Relaxed structures: HfTaNbC3

In HfTaNbC3, one Nb atom in 5 was replaced by Mo or Sn. All runs used one cell of 30 atoms, in which the atoms and the lattice relaxed.

HfTaNbC3 (I4mm), relaxed in r2SCAN+D3(BJ):
{"group": "I4mm", "cell": {"a": 3.189, "c": 13.516}, "sites": [["C", "2a", 0, 0, 0.1681], ["C", "2a", 0, 0, 0.4975], ["C", "2a", 0, 0, 0.8348], ["Hf", "2a", 0, 0, 0.6661], ["Nb", "2a", 0, 0, 0], ["Ta", "2a", 0, 0, 0.3335]]}

Mo substituting for Nb in HfTaNbC3 (I4mm), 1 in 5, relaxed in PBEsol:
{"group": "I4", "cell": {"a": 7.097, "c": 13.45}, "sites": [["C", "2a", 0, 0, 0.2319], ["C", "2a", 0, 0, 0.5648], ["C", "2a", 0, 0, 0.9027], ["C", "8c", 0.1002, 0.3002, 0.0651], ["C", "8c", 0.1003, 0.3001, 0.7322], ["C", "8c", 0.1014, 0.3004, 0.4022], ["Hf", "2a", 0, 0, 0.7346], ["Hf", "8c", 0.0997, 0.2993, 0.2343], ["Mo", "2a", 0, 0, 0.3992], ["Nb", "8c", 0.1065, 0.3034, 0.9001], ["Ta", "2a", 0, 0, 0.0668], ["Ta", "8c", 0.0991, 0.2987, 0.5661]]}

Mo substituting for Nb in HfTaNbC3 (I4mm), 1 in 5, relaxed in r2SCAN+D3(BJ):
{"group": "I4", "cell": {"a": 7.122, "c": 13.489}, "sites": [["C", "2a", 0, 0, 0.2308], ["C", "2a", 0, 0, 0.5655], ["C", "2a", 0, 0, 0.903], ["C", "8c", 0.1004, 0.3002, 0.0651], ["C", "8c", 0.1005, 0.3001, 0.732], ["C", "8c", 0.1016, 0.3017, 0.4024], ["Hf", "2a", 0, 0, 0.7352], ["Hf", "8c", 0.0995, 0.2991, 0.2343], ["Mo", "2a", 0, 0, 0.3997], ["Nb", "8c", 0.11, 0.3041, 0.9003], ["Ta", "2a", 0, 0, 0.0662], ["Ta", "8c", 0.0985, 0.2981, 0.5659]]}

Sn substituting for Nb in HfTaNbC3 (I4mm), 1 in 5, relaxed in r2SCAN:
{"group": "I4", "cell": {"a": 7.188, "c": 13.588}, "sites": [["C", "2a", 0, 0, 0.2285], ["C", "2a", 0, 0, 0.5652], ["C", "2a", 0, 0, 0.9019], ["C", "8c", 0.0998, 0.3037, 0.4034], ["C", "8c", 0.1004, 0.2994, 0.7322], ["C", "8c", 0.1004, 0.3, 0.0654], ["Hf", "2a", 0, 0, 0.7341], ["Hf", "8c", 0.0994, 0.3014, 0.2336], ["Nb", "8c", 0.1005, 0.2926, 0.9004], ["Sn", "2a", 0, 0, 0.3975], ["Ta", "2a", 0, 0, 0.0635], ["Ta", "8c", 0.1029, 0.3033, 0.5673]]}

Sn substituting for Nb in HfTaNbC3 (I4mm), 1 in 5, relaxed in PBEsol:
{"group": "I4", "cell": {"a": 7.143, "c": 13.509}, "sites": [["C", "2a", 0, 0, 0.228], ["C", "2a", 0, 0, 0.5653], ["C", "2a", 0, 0, 0.9017], ["C", "8c", 0.0998, 0.3047, 0.4033], ["C", "8c", 0.1004, 0.2993, 0.7326], ["C", "8c", 0.1005, 0.2999, 0.0653], ["Hf", "2a", 0, 0, 0.7343], ["Hf", "8c", 0.0995, 0.3015, 0.2335], ["Nb", "8c", 0.1011, 0.2937, 0.9003], ["Sn", "2a", 0, 0, 0.397], ["Ta", "2a", 0, 0, 0.0635], ["Ta", "8c", 0.1025, 0.3033, 0.5676]]}

Sn substituting for Nb in HfTaNbC3 (I4mm), 1 in 5, relaxed in r2SCAN+D3(BJ):
{"group": "I4", "cell": {"a": 7.165, "c": 13.543}, "sites": [["C", "2a", 0, 0, 0.2286], ["C", "2a", 0, 0, 0.5651], ["C", "2a", 0, 0, 0.9018], ["C", "8c", 0.0996, 0.3035, 0.4034], ["C", "8c", 0.1003, 0.2994, 0.7322], ["C", "8c", 0.1004, 0.3, 0.0654], ["Hf", "2a", 0, 0, 0.7341], ["Hf", "8c", 0.0994, 0.3014, 0.2336], ["Nb", "8c", 0.1007, 0.293, 0.9003], ["Sn", "2a", 0, 0, 0.3974], ["Ta", "2a", 0, 0, 0.0635], ["Ta", "8c", 0.1028, 0.3033, 0.5674]]}
